Relaxed structures: Ti2Ta2Si3Ge

Biaxial strain was applied to Ti2Ta2Si3Ge in the (001) plane. Positive strain is tensile. Indices refer to the conventional cell of the ordered crystal (Pmm2). The atoms and the rest of the lattice relaxed, so that the only stress is the imposed one.

Ti2Ta2Si3Ge (Pmm2), +1.2% biaxial strain in the (001) plane, relaxed in PBEsol (VASP):
{"group": "Pmm2", "cell": {"a": 3.509, "b": 7.733, "c": 4.555}, "sites": [["Ge", "1a", 0, 0, 0.437], ["Si", "1b", 0, 0.5, 0.3672], ["Si", "1c", 0.5, 0, 0.9112], ["Si", "1d", 0.5, 0.5, 0.9414], ["Ta", "2h", 0.5, 0.2668, 0.4871], ["Ti", "2g", 0, 0.2399, 0.9814]]}

Ti2Ta2Si3Ge (Pmm2), +2.4% biaxial strain in the (001) plane, relaxed in PBEsol (VASP):
{"group": "Pmm2", "cell": {"a": 3.551, "b": 7.825, "c": 4.484}, "sites": [["Ge", "1a", 0, 0, 0.4428], ["Si", "1b", 0, 0.5, 0.3733], ["Si", "1c", 0.5, 0, 0.9241], ["Si", "1d", 0.5, 0.5, 0.9391], ["Ta", "2h", 0.5, 0.2663, 0.4809], ["Ti", "2g", 0, 0.2408, 0.9765]]}

Ti2Ta2Si3Ge (Pmm2), +3.6% biaxial strain in the (001) plane, relaxed in PBEsol (VASP):
{"group": "Pmm2", "cell": {"a": 3.592, "b": 7.916, "c": 4.419}, "sites": [["Ge", "1a", 0, 0, 0.4468], ["Si", "1b", 0, 0.5, 0.3787], ["Si", "1c", 0.5, 0, 0.932], ["Si", "1d", 0.5, 0.5, 0.9381], ["Ta", "2h", 0.5, 0.2662, 0.4763], ["Ti", "2g", 0, 0.2409, 0.9729]]}

Ti2Ta2Si3Ge (Pmm2), +3.6% biaxial strain in the (001) plane, other dimensions held, relaxed in PBEsol (VASP):
{"group": "Pmm2", "cell": {"a": 3.592, "b": 7.916, "c": 4.617}, "sites": [["Ge", "1a", 0, 0, 0.43], ["Si", "1b", 0, 0.5, 0.3664], ["Si", "1c", 0.5, 0, 0.8848], ["Si", "1d", 0.5, 0.5, 0.9465], ["Ta", "2h", 0.5, 0.2715, 0.4943], ["Ti", "2g", 0, 0.2376, 0.9889]]}
